Trigonal TlScTe2 from first principles

TlScTe2 was modelled from InBiSe2 (R3m) by replacing In by Tl, then replacing Se by Te, then replacing Bi by Sc.

How was it computed?
Structure relaxed by HSE06 in our DFT code. Relaxed separately: r2SCAN (our DFT code), the machine-learned potential PET-OMat-S and r2SCAN+rVV10 (VASP).

Computing times, on virtual CPUs of a shared AMD EPYC server
Method | k-points | One run
HSE06 (our DFT code) | 7×7×7 | 47 s on 4 CPUs
r2SCAN (our DFT code) | 7×7×7 | 47 s on 1 CPU
r2SCAN+rVV10 (VASP) | 7×7×7 | not given
HISS (our DFT code) | 4×4×4 | 55 s on 1 CPU
PET-OMat-S | n/a | under 1 s on 1 CPU
One run is the wall time to compute the 4-atom cell from scratch, at fixed geometry with those k-points, plus any analysis of its bands, orbitals and charges, which differs between methods. Semilocal runs correct the energies, forces and stresses of HISS (our DFT code) for a coarse k-mesh, and a single run's time leaves them out.

Spin-orbit coupling is left out of the properties listed below, though the crystal holds Te and Tl.

Where are the atoms?
The crystal is trigonal (R3m). Its primitive cell in fractional coordinates:
a, b, c = 4.232, 4.232, 8.603 Å; α, β, γ = 90°, 104.24°, 120°
Te 0.2002 0.6001 0.8002
Te 0.7994 0.3997 0.1991
Tl 0.6658 0.8329 0.4987
Sc 0.0009 0.0004 0.0013

Sc has 6 Te at 2.94 to 2.95 Å; Tl has 6 Te at 3.48 to 3.49 Å.

What does the calculation predict?
Property | HSE06 | r2SCAN | PET-OMat-S | r2SCAN+rVV10
Band gap (eV) | 0.56 | 0.27 | n/a | 0.17
Formation energy (eV/atom) | −1.092 | −1.088 | −0.929 | −1.074
Volume per atom (Å³) | 31.99 | 32.05 | 32.35 | 31.48
Bulk modulus (GPa) | n/a | n/a | 32 | n/a
Shear modulus (GPa) | n/a | n/a | 17 | n/a
Debye temperature from elasticity (K) | n/a | n/a | 170 | n/a
Highest TO phonon at Γ (cm⁻¹) | 242 | 236 | 224 | n/a

BLYP in the program VASP disagrees on the volume per atom, giving 35.07 Å³.

What has been measured?
A sample of this composition has been made, with a cell that fits R-3m (Teske et al., 2008).

What is known of its stability?
At 0 K, HSE06 finds no imaginary vibration at the zone centre.